Orthorhombic VCr4SiC from first principles

The starting structure is that of MoMn4SiC (Cmc21), with Mn replaced by Cr, and Mo replaced by V.

Method
VASP relaxed the atoms and the lattice in PBE, with PBE PAW potentials (C, Si, V_pv, Cr_pv), a 520 eV cutoff, Gaussian smearing of 0.1 eV and 4×4×4 k-points along the computed cell's own vectors. The spins are collinear and spin–orbit coupling is left out, so no moment has an orbital part. An atom's moment is the part within a sphere round it, so the atoms' moments needn't add up to the cell's.

Computing times, on virtual CPUs of a shared server
Method | k-points | Work | Runs | Total CPU time
PBE (VASP) | 4×4×4 | 1 cell of 28 atoms, relaxed | 3 | 4.6 h
A total includes any relaxation, mostly from another method's geometry, and further runs for band edges, spin states, other properties or references, whose cells and meshes can differ.

The PBE formation energy is against the pure elements, each relaxed by the same method, and has no fitted corrections. In a test on known compounds, such values lay typically 0.05 eV per atom from measured enthalpies, and over 0.18 in one case of ten. It doesn't show whether the crystal is stable against other compounds.

Results
Net spin moment of the 28-atom cell: PBE gives 0.00 μB
Formation energy: PBE gives −0.236 eV/atom
Volume: PBE gives 10.97 Å³ per atom

In PBE the state given has no atom with a moment of 0.1 μB or more, and no gap or one of under 0.1 eV. Its spins started with sizes of 2.5 μB on V and 3 μB on Cr. The crystal was relaxed from a start with parallel spins. No antiparallel start was tried, and one might keep its moments. The relaxation kept the symmetry of the atoms and their starting spins. Any distortions of under 0.02 Å were then averaged out.

Structure
The crystal is orthorhombic, Cmc21 (No. 36), with a = 10.277 Å, b = 7.927 Å, c = 7.544 Å. These and the sites are of the conventional cell, and the computed one has 28 atoms.

Element | Site | Position | Spin moment in PBE (μB)
C | 4a | 0, 0.1858, 0.6081 | 0.00
C | 4a | 0, 0.2171, 0.0474 | 0.00
Si | 8b | 0.2539, 0.0869, 0.3341 | 0.00
V | 8b | 0.3510, 0.1601, 0.0211 | 0.00
Cr | 8b | 0.3809, 0.3317, 0.3310 | 0.00
Cr | 8b | 0.1224, 0.0081, 0.0805 | 0.00
Cr | 4a | 0, 0.5561, 0.3695 | 0.00
Cr | 4a | 0, 0.1596, 0.3282 | 0.00
Cr | 8b | 0.1545, 0.3421, 0.1483 | 0.00